Relaxed structures: LaLuAl2O6

Biaxial strain was applied to LaLuAl2O6 in the (100) plane. Positive strain is tensile. Indices refer to the conventional cell of the ordered crystal (Imm2). The atoms and the rest of the lattice relaxed, so that the only stress is the imposed one.

LaLuAl2O6 (Imm2), -0.5% biaxial strain in the (100) plane, relaxed in PBEsol (VASP):
{"group": "Imm2", "cell": {"a": 5.297, "b": 7.417, "c": 5.261}, "sites": [["Al", "4d", 0, 0.2496, 0.5005], ["La", "2a", 0, 0, 0.9976], ["Lu", "2b", 0, 0.5, 0.0208], ["O", "2a", 0, 0, 0.4377], ["O", "2b", 0, 0.5, 0.5964], ["O", "8e", 0.2378, 0.2936, 0.2366]]}

LaLuAl2O6 (Imm2), -1% biaxial strain in the (100) plane, relaxed in PBEsol (VASP):
{"group": "Imm2", "cell": {"a": 5.313, "b": 7.38, "c": 5.234}, "sites": [["Al", "4d", 0, 0.2498, 0.5006], ["La", "2a", 0, 0, 0.9975], ["Lu", "2b", 0, 0.5, 0.0207], ["O", "2a", 0, 0, 0.4388], ["O", "2b", 0, 0.5, 0.5959], ["O", "8e", 0.2375, 0.2931, 0.2365]]}

LaLuAl2O6 (Imm2), -1.5% biaxial strain in the (100) plane, relaxed in PBEsol (VASP):
{"group": "Imm2", "cell": {"a": 5.329, "b": 7.343, "c": 5.208}, "sites": [["Al", "4d", 0, 0.2499, 0.5007], ["La", "2a", 0, 0, 0.9973], ["Lu", "2b", 0, 0.5, 0.0206], ["O", "2a", 0, 0, 0.4399], ["O", "2b", 0, 0.5, 0.5954], ["O", "8e", 0.2373, 0.2927, 0.2364]]}

LaLuAl2O6 (Imm2), -1.5% biaxial strain in the (100) plane, other dimensions held, relaxed in PBEsol (VASP):
{"group": "Imm2", "cell": {"a": 5.282, "b": 7.343, "c": 5.208}, "sites": [["Al", "4d", 0, 0.2499, 0.5006], ["La", "2a", 0, 0, 0.9977], ["Lu", "2b", 0, 0.5, 0.0197], ["O", "2a", 0, 0, 0.4402], ["O", "2b", 0, 0.5, 0.5946], ["O", "8e", 0.2377, 0.2923, 0.2366]]}
